Relaxed structures: RuRhPt4Al6

In RuRhPt4Al6, every Ru atom was replaced by Co, Ni, Cu or Ir. Each began in the structure of RuRhPt4Al6, and the atoms and the lattice relaxed within its symmetry.

RuRhPt4Al6 (I4/mmm), relaxed in rev-vdW-DF2 (VASP):
{"group": "I4/mmm", "cell": {"a": 4.195, "c": 19.391}, "sites": [["Al", "4d", 0, 0.5, 0.25], ["Al", "8g", 0, 0.5, 0.0769], ["Pt", "4e", 0, 0, 0.1549], ["Pt", "4e", 0, 0, 0.3281], ["Rh", "2b", 0, 0, 0.5], ["Ru", "2a", 0, 0, 0]]}

RuRhPt4Al6 (I4/mmm), relaxed in BEEF-vdW (VASP):
{"group": "I4/mmm", "cell": {"a": 4.229, "c": 19.46}, "sites": [["Al", "4d", 0, 0.5, 0.25], ["Al", "8g", 0, 0.5, 0.077], ["Pt", "4e", 0, 0, 0.1553], ["Pt", "4e", 0, 0, 0.3282], ["Rh", "2b", 0, 0, 0.5], ["Ru", "2a", 0, 0, 0]]}

RuRhPt4Al6 (I4/mmm), relaxed in HISS (our DFT code):
{"group": "I4/mmm", "cell": {"a": 4.152, "c": 19.321}, "sites": [["Al", "4d", 0, 0.5, 0.25], ["Al", "8g", 0, 0.5, 0.0758], ["Pt", "4e", 0, 0, 0.154], ["Pt", "4e", 0, 0, 0.3286], ["Rh", "2b", 0, 0, 0.5], ["Ru", "2a", 0, 0, 0]]}

CoRhPt4Al6 (I4/mmm), relaxed in PBEsol (our DFT code):
{"group": "I4/mmm", "cell": {"a": 4.042, "c": 20.144}, "sites": [["Al", "4d", 0, 0.5, 0.25], ["Al", "8g", 0, 0.5, 0.075], ["Co", "2a", 0, 0, 0], ["Pt", "4e", 0, 0, 0.1539], ["Pt", "4e", 0, 0, 0.3293], ["Rh", "2b", 0, 0, 0.5]]}

CoRhPt4Al6 (I4/mmm), relaxed in rev-vdW-DF2 (VASP):
{"group": "I4/mmm", "cell": {"a": 4.069, "c": 20.307}, "sites": [["Al", "4d", 0, 0.5, 0.25], ["Al", "8g", 0, 0.5, 0.0747], ["Co", "2a", 0, 0, 0], ["Pt", "4e", 0, 0, 0.1515], ["Pt", "4e", 0, 0, 0.3273], ["Rh", "2b", 0, 0, 0.5]]}

CoRhPt4Al6 (I4/mmm), relaxed in BEEF-vdW (VASP):
{"group": "I4/mmm", "cell": {"a": 4.12, "c": 20.209}, "sites": [["Al", "4d", 0, 0.5, 0.25], ["Al", "8g", 0, 0.5, 0.0749], ["Co", "2a", 0, 0, 0], ["Pt", "4e", 0, 0, 0.1518], ["Pt", "4e", 0, 0, 0.3276], ["Rh", "2b", 0, 0, 0.5]]}

CoRhPt4Al6 (I4/mmm), relaxed in HISS (our DFT code):
{"group": "I4/mmm", "cell": {"a": 3.999, "c": 20.347}, "sites": [["Al", "4d", 0, 0.5, 0.25], ["Al", "8g", 0, 0.5, 0.0739], ["Co", "2a", 0, 0, 0], ["Pt", "4e", 0, 0, 0.1556], ["Pt", "4e", 0, 0, 0.3306], ["Rh", "2b", 0, 0, 0.5]]}

NiRhPt4Al6 (I4/mmm), relaxed in PBEsol (our DFT code):
{"group": "I4/mmm", "cell": {"a": 4.085, "c": 19.893}, "sites": [["Al", "4d", 0, 0.5, 0.25], ["Al", "8g", 0, 0.5, 0.0761], ["Ni", "2a", 0, 0, 0], ["Pt", "4e", 0, 0, 0.1535], ["Pt", "4e", 0, 0, 0.3283], ["Rh", "2b", 0, 0, 0.5]]}

NiRhPt4Al6 (I4/mmm), relaxed in rev-vdW-DF2 (VASP):
{"group": "I4/mmm", "cell": {"a": 4.05, "c": 20.736}, "sites": [["Al", "4d", 0, 0.5, 0.25], ["Al", "8g", 0, 0.5, 0.0758], ["Ni", "2a", 0, 0, 0], ["Pt", "4e", 0, 0, 0.1502], ["Pt", "4e", 0, 0, 0.325], ["Rh", "2b", 0, 0, 0.5]]}

NiRhPt4Al6 (I4/mmm), relaxed in BEEF-vdW (VASP):
{"group": "I4/mmm", "cell": {"a": 4.144, "c": 20.129}, "sites": [["Al", "4d", 0, 0.5, 0.25], ["Al", "8g", 0, 0.5, 0.0759], ["Ni", "2a", 0, 0, 0], ["Pt", "4e", 0, 0, 0.152], ["Pt", "4e", 0, 0, 0.3268], ["Rh", "2b", 0, 0, 0.5]]}

NiRhPt4Al6 (I4/mmm), relaxed in HISS (our DFT code):
{"group": "I4/mmm", "cell": {"a": 4.01, "c": 20.561}, "sites": [["Al", "4d", 0, 0.5, 0.25], ["Al", "8g", 0, 0.5, 0.0758], ["Ni", "2a", 0, 0, 0], ["Pt", "4e", 0, 0, 0.1515], ["Pt", "4e", 0, 0, 0.3267], ["Rh", "2b", 0, 0, 0.5]]}

CuRhPt4Al6 (I4/mmm), relaxed in PBEsol (our DFT code):
{"group": "I4/mmm", "cell": {"a": 4.081, "c": 20.257}, "sites": [["Al", "4d", 0, 0.5, 0.25], ["Al", "8g", 0, 0.5, 0.0781], ["Cu", "2a", 0, 0, 0], ["Pt", "4e", 0, 0, 0.153], ["Pt", "4e", 0, 0, 0.3262], ["Rh", "2b", 0, 0, 0.5]]}

CuRhPt4Al6 (I4/mmm), relaxed in rev-vdW-DF2 (VASP):
{"group": "I4/mmm", "cell": {"a": 4.053, "c": 21.091}, "sites": [["Al", "4d", 0, 0.5, 0.25], ["Al", "8g", 0, 0.5, 0.0778], ["Cu", "2a", 0, 0, 0], ["Pt", "4e", 0, 0, 0.1498], ["Pt", "4e", 0, 0, 0.3227], ["Rh", "2b", 0, 0, 0.5]]}

CuRhPt4Al6 (I4/mmm), relaxed in BEEF-vdW (VASP):
{"group": "I4/mmm", "cell": {"a": 4.139, "c": 20.561}, "sites": [["Al", "4d", 0, 0.5, 0.25], ["Al", "8g", 0, 0.5, 0.078], ["Cu", "2a", 0, 0, 0], ["Pt", "4e", 0, 0, 0.1512], ["Pt", "4e", 0, 0, 0.3244], ["Rh", "2b", 0, 0, 0.5]]}

CuRhPt4Al6 (I4/mmm), relaxed in HISS (our DFT code):
{"group": "I4/mmm", "cell": {"a": 4.074, "c": 20.306}, "sites": [["Al", "4d", 0, 0.5, 0.25], ["Al", "8g", 0, 0.5, 0.0781], ["Cu", "2a", 0, 0, 0], ["Pt", "4e", 0, 0, 0.152], ["Pt", "4e", 0, 0, 0.3255], ["Rh", "2b", 0, 0, 0.5]]}

IrRhPt4Al6 (I4/mmm), relaxed in PBEsol (our DFT code):
{"group": "I4/mmm", "cell": {"a": 4.086, "c": 20.217}, "sites": [["Al", "4d", 0, 0.5, 0.25], ["Al", "8g", 0, 0.5, 0.0782], ["Ir", "2a", 0, 0, 0], ["Pt", "4e", 0, 0, 0.1723], ["Pt", "4e", 0, 0, 0.3439], ["Rh", "2b", 0, 0, 0.5]]}

IrRhPt4Al6 (I4/mmm), relaxed in rev-vdW-DF2 (VASP):
{"group": "I4/mmm", "cell": {"a": 4.103, "c": 20.475}, "sites": [["Al", "4d", 0, 0.5, 0.25], ["Al", "8g", 0, 0.5, 0.0778], ["Ir", "2a", 0, 0, 0], ["Pt", "4e", 0, 0, 0.1743], ["Pt", "4e", 0, 0, 0.3463], ["Rh", "2b", 0, 0, 0.5]]}

IrRhPt4Al6 (I4/mmm), relaxed in BEEF-vdW (VASP):
{"group": "I4/mmm", "cell": {"a": 4.144, "c": 20.446}, "sites": [["Al", "4d", 0, 0.5, 0.25], ["Al", "8g", 0, 0.5, 0.0779], ["Ir", "2a", 0, 0, 0], ["Pt", "4e", 0, 0, 0.1739], ["Pt", "4e", 0, 0, 0.3458], ["Rh", "2b", 0, 0, 0.5]]}

IrRhPt4Al6 (I4/mmm), relaxed in HISS (our DFT code):
{"group": "I4/mmm", "cell": {"a": 4.061, "c": 20.308}, "sites": [["Al", "4d", 0, 0.5, 0.25], ["Al", "8g", 0, 0.5, 0.0774], ["Ir", "2a", 0, 0, 0], ["Pt", "4e", 0, 0, 0.1721], ["Pt", "4e", 0, 0, 0.3436], ["Rh", "2b", 0, 0, 0.5]]}

IrRhPt4Al6 (I4/mmm), relaxed in HSE06 (our DFT code):
{"group": "I4/mmm", "cell": {"a": 4.076, "c": 20.388}, "sites": [["Al", "4d", 0, 0.5, 0.25], ["Al", "8g", 0, 0.5, 0.0775], ["Ir", "2a", 0, 0, 0], ["Pt", "4e", 0, 0, 0.1732], ["Pt", "4e", 0, 0, 0.3451], ["Rh", "2b", 0, 0, 0.5]]}
